Crystal record: MnCoPtNi (Imma)

MnCoPtNi was built from Fe2PtNi (Cmmm; itself made from NiFe by substitution) by replacing Fe by Co, then replacing 50% of the Co by Mn in an ordered pattern.

The geometry is from PBEsol (VASP, 500 eV cutoff) under symmetry constraints. Single-point runs followed with r2SCAN (VASP) and PBE (Quantum ESPRESSO). Values from the machine-learned potential SevenNet-0 follow a separate relaxation.

Computing times, on virtual CPUs of a shared server
Method | k-points | One run
PBEsol (VASP) | 9×9×9 | not given
PBE (Quantum ESPRESSO) | 9×9×9 | 4.9 min on 16 CPUs
r2SCAN (VASP) | 9×9×9 | not given
SevenNet-0 | n/a | under 1 s on 1 CPU
One run is the wall time to compute the 8-atom cell from scratch, at fixed geometry with those k-points, plus any analysis of its bands, orbitals and charges, which differs between methods.

The density of states is a broadened average over interpolated bands, and can be 20% or more from the value at the Fermi level itself. The formation energy's elemental references include antiferromagnetic fcc Mn. Bulk MnCoPtNi was computed with parallel spins. At its relaxed geometry under PBEsol, one antiparallel start ends about 25 meV per magnetic atom higher, and no other order was tried.

data_MnCoPtNi
_symmetry_space_group_name_H-M 'Imma'
_symmetry_Int_Tables_number 74
_cell_length_a 5.181
_cell_length_b 7.298
_cell_length_c 5.088
_cell_angle_alpha 90
_cell_angle_beta 90
_cell_angle_gamma 90
loop_
_atom_site_label
_atom_site_fract_x
_atom_site_fract_y
_atom_site_fract_z
Mn1 0 0 0
Co1 0 0 0.5
Ni1 0.25 0.25 0.75
Pt1 0.25 0.25 0.25

Property | Method and value
Formation energy (eV/atom) | PBEsol gives −0.090, SevenNet-0 gives −0.136
Spin moment per atom (μB) | PBEsol gives 1.18, r2SCAN gives 1.60, PBE gives 1.34
Volume per atom (Å³) | PBEsol gives 12.02, SevenNet-0 gives 12.48
Bulk modulus (GPa) | SevenNet-0 gives 159
Density of states within 0.4 eV of E_F (states/eV per atom) | PBEsol gives 1.20, r2SCAN gives 0.66, PBE gives 1.13

It has no band gap in PBEsol, and the states at the Fermi level are mainly Co d and Mn d.

At 0 K, SevenNet-0 finds no imaginary vibration in a supercell of 64 atoms.